Crystal record: TlMgYCl6 (P312)

This crystal was modelled from TlHgInCl6 (P312) by replacing Hg by Mg, then replacing In by Y.

Method
We optimised the atoms and lattice with plane-wave r2SCAN in our DFT code, keeping the symmetry. For comparison we relaxed it with the hybrid HSE06 (our DFT code) and PBEsol (our DFT code).

Computing times, on virtual CPUs of a shared AMD EPYC server
Method | k-points | One run
r2SCAN (our DFT code) | 4×4×4 | 34 s on 1 CPU
PBEsol (our DFT code) | 4×4×4 | 27 s on 1 CPU
r2SCAN+SOC (our DFT code) | 4×4×4 | 72 s on 1 CPU
B3PW91 (VASP) | 3×3×3 | not given
HSE06 (our DFT code) | 3×3×3 | 1.9 min on 1 CPU
One run is the wall time to compute the 9-atom cell from scratch, at fixed geometry with those k-points, plus any analysis of its bands, orbitals and charges, which differs between methods. Semilocal runs correct the energies, forces and stresses of B3PW91 (VASP) and HSE06 (our DFT code) for a coarse k-mesh, and a single run's time leaves them out.

Spin-orbit coupling is left out of the properties listed below, though the crystal holds Tl. The HSE06 k-mesh is coarse, which can put its gap about 0.05 eV off.

Structure
The crystal is trigonal (P312). Its primitive cell in JSON:
{"lattice_angstrom": [[6.7313, 0.0, 0.0], [-3.3656, 5.8294, 0.0], [0.0, 0.0, 6.9724]], "species": ["Cl", "Cl", "Cl", "Cl", "Cl", "Cl", "Y", "Mg", "Tl"], "fractional": [[0.365, 0.9858, 0.7101], [0.0142, 0.3792, 0.7101], [0.6208, 0.635, 0.7101], [0.0142, 0.635, 0.2899], [0.6208, 0.9858, 0.2899], [0.365, 0.3792, 0.2899], [0.6667, 0.3333, 0.5], [0.3333, 0.6667, 0.5], [0.0, 0.0, 0.0]]}

Properties
Property | r2SCAN | HSE06 | PBEsol
Band gap (eV) | 4.92 | 5.72 | 4.30
Formation energy (eV/atom) | −2.173 | −2.055 | −1.924
Volume per atom (Å³) | 30.40 | 31.28 | 29.48
Mean static permittivity | 8.2 | n/a | 9.0
Bulk modulus (GPa) | n/a | 17 | 19
Harmonic-mean electron mass (m_e) | n/a | 1.021 | n/a

In r2SCAN the valence edge is mainly Cl p and Tl s; the conduction edge is mainly Y d. LDA in the program VASP disagrees on the volume per atom, giving 27.25 Å³.

Stability
At 0 K, r2SCAN finds no imaginary vibration at the zone centre.